Relaxed structures: Nb4CN3

The C and N atoms of Nb4CN3 were arranged in different patterns on the sites that they share. All patterns used one cell of 16 atoms with 8 of these sites, and the atoms and the lattice relaxed.

Nb4CN3 (C2/m), C2/m order, relaxed in PBE (Quantum ESPRESSO):
{"group": "C2/m", "cell": {"a": 12.19, "b": 3.013, "c": 5.213, "beta": 115.27}, "sites": [["C", "2d", 0, 0.5, 0.5], ["N", "2a", 0, 0, 0], ["N", "4i", 0.2495, 0, 0.2462], ["Nb", "4i", 0.1237, 0, 0.4584], ["Nb", "4i", 0.1241, 0.5, 0.9566]]}

Nb4CN3 (C2/m), P-3m1 order, relaxed in PBE (Quantum ESPRESSO):
{"group": "C2/m", "cell": {"a": 5.211, "b": 3.01, "c": 11.052, "beta": 90.03}, "sites": [["C", "2c", 0, 0, 0.5], ["N", "2a", 0, 0, 0], ["N", "4i", 0.0001, 0, 0.2481], ["Nb", "4i", 0.166, 0.5, 0.6214], ["Nb", "4i", 0.1667, 0.5, 0.1259]]}
